Relaxed structures: BN

Biaxial strain was applied to BN in the (11-20) plane. Positive strain is tensile. The atoms and the rest of the lattice relaxed, so that the only stress is the imposed one.

BN (P63mc), relaxed in r2SCAN (VASP):
{"group": "P6_3mc", "cell": {"a": 2.547, "c": 4.212}, "sites": [["B", "2b", "1/3", "2/3", 0.9999], ["N", "2b", "1/3", "2/3", 0.3745]]}

BN (P63mc), relaxed in r2SCAN+D3(BJ) (VASP):
{"group": "P6_3mc", "cell": {"a": 2.541, "c": 4.202}, "sites": [["B", "2b", "1/3", "2/3", 0.9999], ["N", "2b", "1/3", "2/3", 0.3745]]}

BN (P63mc), -1% biaxial strain in the (11-20) plane, relaxed in r2SCAN (VASP):
{"group": "Cmc2_1", "cell": {"a": 2.552, "b": 4.367, "c": 4.17}, "sites": [["B", "4a", 0, 0.3334, 0.0001], ["N", "4a", 0, 0.3328, 0.6255]]}

BN (P63mc), -1% biaxial strain in the (11-20) plane, relaxed in r2SCAN+D3(BJ) (VASP):
{"group": "Cmc2_1", "cell": {"a": 2.546, "b": 4.357, "c": 4.16}, "sites": [["B", "4a", 0, 0.3334, 0], ["N", "4a", 0, 0.3327, 0.6256]]}

BN (P63mc), -0.5% biaxial strain in the (11-20) plane, relaxed in r2SCAN (VASP):
{"group": "Cmc2_1", "cell": {"a": 2.549, "b": 4.389, "c": 4.191}, "sites": [["B", "4a", 0, 0.3334, 0.0001], ["N", "4a", 0, 0.3331, 0.6255]]}

BN (P63mc), -0.5% biaxial strain in the (11-20) plane, relaxed in r2SCAN+D3(BJ) (VASP):
{"group": "Cmc2_1", "cell": {"a": 2.543, "b": 4.379, "c": 4.181}, "sites": [["B", "4a", 0, 0.3334, 0], ["N", "4a", 0, 0.3331, 0.6256]]}

BN (P63mc), +0.5% biaxial strain in the (11-20) plane, relaxed in r2SCAN (VASP):
{"group": "Cmc2_1", "cell": {"a": 2.544, "b": 4.433, "c": 4.233}, "sites": [["B", "4a", 0, 0.3333, 0.5001], ["N", "4a", 0, 0.3336, 0.1255]]}

BN (P63mc), +0.5% biaxial strain in the (11-20) plane, relaxed in PBEsol (VASP):
{"group": "Cmc2_1", "cell": {"a": 2.54, "b": 4.426, "c": 4.226}, "sites": [["B", "4a", 0, 0.3333, 0.5], ["N", "4a", 0, 0.3336, 0.1256]]}

BN (P63mc), +0.5% biaxial strain in the (11-20) plane, relaxed in r2SCAN+D3(BJ) (VASP):
{"group": "Cmc2_1", "cell": {"a": 2.538, "b": 4.423, "c": 4.223}, "sites": [["B", "4a", 0, 0.3333, 0.5001], ["N", "4a", 0, 0.3336, 0.1255]]}

BN (P63mc), +1% biaxial strain in the (11-20) plane, relaxed in r2SCAN (VASP):
{"group": "Cmc2_1", "cell": {"a": 2.542, "b": 4.455, "c": 4.254}, "sites": [["B", "4a", 0, 0.3332, 0.5002], ["N", "4a", 0, 0.3338, 0.1254]]}

BN (P63mc), +1% biaxial strain in the (11-20) plane, relaxed in r2SCAN+D3(BJ) (VASP):
{"group": "Cmc2_1", "cell": {"a": 2.536, "b": 4.445, "c": 4.244}, "sites": [["B", "4a", 0, 0.3332, 0.5002], ["N", "4a", 0, 0.3338, 0.1254]]}

BN (P63mc), +1% biaxial strain in the (11-20) plane, other dimensions held, relaxed in r2SCAN (VASP):
{"group": "Cmc2_1", "cell": {"a": 2.546, "b": 4.455, "c": 4.254}, "sites": [["B", "4a", 0, 0.3332, 0.5002], ["N", "4a", 0, 0.3337, 0.1254]]}

BN (P63mc), +1% biaxial strain in the (11-20) plane, other dimensions held, relaxed in PBEsol (VASP):
{"group": "Cmc2_1", "cell": {"a": 2.542, "b": 4.448, "c": 4.247}, "sites": [["B", "4a", 0, 0.3333, 0.5001], ["N", "4a", 0, 0.3338, 0.1255]]}

BN (P63mc), +1% biaxial strain in the (11-20) plane, other dimensions held, relaxed in r2SCAN+D3(BJ) (VASP):
{"group": "Cmc2_1", "cell": {"a": 2.541, "b": 4.445, "c": 4.244}, "sites": [["B", "4a", 0, 0.3332, 0.5002], ["N", "4a", 0, 0.3337, 0.1254]]}
